Relaxed structures: TaMoS4

Biaxial strain was applied to TaMoS4 in the (100) plane. Positive strain is tensile. Indices refer to the conventional cell of the ordered crystal (Cm). On the hexagonal axes of the simpler crystal in which Mo and Ta aren't told apart, (100) is of the type {0001}. The atoms and the rest of the lattice relaxed, so that the only stress is the imposed one.

TaMoS4 (Cm), -1.5% biaxial strain in the (100) plane, relaxed in PBE+D3(BJ) (VASP):
{"group": "Cm", "cell": {"a": 11.957, "b": 3.185, "c": 5.526, "beta": 98.88}, "sites": [["Mo", "2a", 0.2499, 0.5, 0.5826], ["S", "2a", 0.1161, 0.5, 0.2091], ["S", "2a", 0.1177, 0, 0.7017], ["S", "2a", 0.3824, 0, 0.7902], ["S", "2a", 0.3841, 0.5, 0.2986], ["Ta", "2a", 0.2499, 0, 0.0846]]}

TaMoS4 (Cm), -0.75% biaxial strain in the (100) plane, relaxed in PBE+D3(BJ) (VASP):
{"group": "Cm", "cell": {"a": 11.933, "b": 3.21, "c": 5.569, "beta": 98.98}, "sites": [["Mo", "2a", 0.2501, 0, 0.4175], ["S", "2a", 0.1164, 0, 0.7015], ["S", "2a", 0.1181, 0.5, 0.21], ["S", "2a", 0.3818, 0.5, 0.2982], ["S", "2a", 0.3834, 0, 0.7909], ["Ta", "2a", 0.2501, 0.5, 0.9153]]}

TaMoS4 (Cm), +0.75% biaxial strain in the (100) plane, relaxed in PBE+D3(BJ) (VASP):
{"group": "Cm", "cell": {"a": 11.881, "b": 3.258, "c": 5.653, "beta": 99.16}, "sites": [["Mo", "2a", 0.2498, 0.5, 0.5821], ["S", "2a", 0.1174, 0.5, 0.2093], ["S", "2a", 0.1192, 0, 0.7021], ["S", "2a", 0.381, 0, 0.7895], ["S", "2a", 0.3829, 0.5, 0.2985], ["Ta", "2a", 0.2499, 0, 0.0852]]}

TaMoS4 (Cm), +1.5% biaxial strain in the (100) plane, relaxed in PBE+D3(BJ) (VASP):
{"group": "Cm", "cell": {"a": 11.851, "b": 3.282, "c": 5.695, "beta": 99.26}, "sites": [["Mo", "2a", 0.2502, 0, 0.4181], ["S", "2a", 0.1174, 0, 0.7015], ["S", "2a", 0.1195, 0.5, 0.2106], ["S", "2a", 0.3804, 0.5, 0.2978], ["S", "2a", 0.3822, 0, 0.7907], ["Ta", "2a", 0.2501, 0.5, 0.9146]]}

TaMoS4 (Cm), +1.5% biaxial strain in the (100) plane, other dimensions held, relaxed in PBE+D3(BJ) (VASP):
{"group": "Cm", "cell": {"a": 11.912, "b": 3.282, "c": 5.695, "beta": 99.2}, "sites": [["Mo", "2a", 0.2502, 0, 0.4181], ["S", "2a", 0.1181, 0, 0.7018], ["S", "2a", 0.1201, 0.5, 0.2108], ["S", "2a", 0.3798, 0.5, 0.2976], ["S", "2a", 0.3816, 0, 0.7905], ["Ta", "2a", 0.2501, 0.5, 0.9146]]}
